Relaxed structures: NbNiSi2

In NbNiSi2, a fraction x of the Ni atoms was replaced by Pt. Every composition used one cell of 16 atoms with 4 of these sites, and the atoms and the lattice relaxed.

NbNiSi2 (P4/nmm), spin-polarized, relaxed in r2SCAN (VASP):
{"group": "P4/nmm", "origin": 2, "cell": {"a": 3.556, "c": 8.681}, "sites": [["Nb", "2c", 0.25, 0.25, 0.729], ["Ni", "2a", 0.25, 0.75, 0], ["Si", "2b", 0.25, 0.75, 0.5], ["Si", "2c", 0.25, 0.25, 0.1669]]}

NbNiSi2 (P4/nmm), spin-polarized, relaxed in SOGGA (VASP):
{"group": "P4/nmm", "origin": 2, "cell": {"a": 3.54, "c": 8.55}, "sites": [["Nb", "2c", 0.25, 0.25, 0.7307], ["Ni", "2a", 0.25, 0.75, 0], ["Si", "2b", 0.25, 0.75, 0.5], ["Si", "2c", 0.25, 0.25, 0.1704]]}

Nb4Ni3PtSi8 (I-42m), relaxed in PBEsol (GPAW):
{"group": "I-42m", "cell": {"a": 5.056, "c": 17.437}, "sites": [["Nb", "8i", 0.2486, 0.2486, 0.863], ["Ni", "2b", 0, 0, 0.5], ["Ni", "4c", 0, 0.5, 0], ["Pt", "2a", 0, 0, 0], ["Si", "4d", 0, 0.5, 0.25], ["Si", "4e", 0, 0, 0.2499], ["Si", "8i", 0.2404, 0.2404, 0.588]]}

Nb4Ni3PtSi8 (I-42m), relaxed in SOGGA (VASP):
{"group": "I-42m", "cell": {"a": 5.041, "c": 17.316}, "sites": [["Nb", "8i", 0.2485, 0.2485, 0.8634], ["Ni", "2b", 0, 0, 0.5], ["Ni", "4c", 0, 0.5, 0], ["Pt", "2a", 0, 0, 0], ["Si", "4d", 0, 0.5, 0.25], ["Si", "4e", 0, 0, 0.25], ["Si", "8i", 0.2406, 0.2406, 0.5885]]}

Nb2NiPtSi4 (P-4m2), relaxed in r2SCAN (VASP):
{"group": "P-4m2", "cell": {"a": 3.605, "c": 8.901}, "sites": [["Nb", "2g", 0, 0.5, 0.2787], ["Ni", "1b", 0.5, 0.5, 0], ["Pt", "1a", 0, 0, 0], ["Si", "1c", 0.5, 0.5, 0.5], ["Si", "1d", 0, 0, 0.5], ["Si", "2g", 0, 0.5, 0.8194]]}

Nb2NiPtSi4 (P-4m2), relaxed in PBEsol (GPAW):
{"group": "P-4m2", "cell": {"a": 3.6, "c": 8.81}, "sites": [["Nb", "2g", 0, 0.5, 0.2773], ["Ni", "1b", 0.5, 0.5, 0], ["Pt", "1a", 0, 0, 0], ["Si", "1c", 0.5, 0.5, 0.5], ["Si", "1d", 0, 0, 0.5], ["Si", "2g", 0, 0.5, 0.8164]]}

Nb2NiPtSi4 (P-4m2), relaxed in SOGGA (VASP):
{"group": "P-4m2", "cell": {"a": 3.589, "c": 8.745}, "sites": [["Nb", "2g", 0, 0.5, 0.2764], ["Ni", "1b", 0.5, 0.5, 0], ["Pt", "1a", 0, 0, 0], ["Si", "1c", 0.5, 0.5, 0.5], ["Si", "1d", 0, 0, 0.5], ["Si", "2g", 0, 0.5, 0.8155]]}

Nb4NiPt3Si8 (I-42m), relaxed in PBEsol (GPAW):
{"group": "I-42m", "cell": {"a": 5.169, "c": 17.59}, "sites": [["Nb", "8i", 0.2487, 0.2487, 0.1392], ["Ni", "2b", 0, 0, 0.5], ["Pt", "2a", 0, 0, 0], ["Pt", "4c", 0, 0.5, 0], ["Si", "4d", 0, 0.5, 0.25], ["Si", "4e", 0, 0, 0.2498], ["Si", "8i", 0.242, 0.242, 0.4063]]}

Nb4NiPt3Si8 (I-42m), relaxed in SOGGA (VASP):
{"group": "I-42m", "cell": {"a": 5.153, "c": 17.457}, "sites": [["Nb", "8i", 0.2487, 0.2487, 0.1388], ["Ni", "2b", 0, 0, 0.5], ["Pt", "2a", 0, 0, 0], ["Pt", "4c", 0, 0.5, 0], ["Si", "4d", 0, 0.5, 0.25], ["Si", "4e", 0, 0, 0.2499], ["Si", "8i", 0.2422, 0.2422, 0.4059]]}

NbPtSi2 (P4/nmm), relaxed in PBEsol (GPAW):
{"group": "P4/nmm", "origin": 2, "cell": {"a": 3.696, "c": 8.813}, "sites": [["Nb", "2c", 0.25, 0.25, 0.7198], ["Pt", "2a", 0.25, 0.75, 0], ["Si", "2b", 0.25, 0.75, 0.5], ["Si", "2c", 0.25, 0.25, 0.1925]]}

NbPtSi2 (P4/nmm), relaxed in SOGGA (VASP):
{"group": "P4/nmm", "origin": 2, "cell": {"a": 3.684, "c": 8.745}, "sites": [["Nb", "2c", 0.25, 0.25, 0.7208], ["Pt", "2a", 0.25, 0.75, 0], ["Si", "2b", 0.25, 0.75, 0.5], ["Si", "2c", 0.25, 0.25, 0.1934]]}
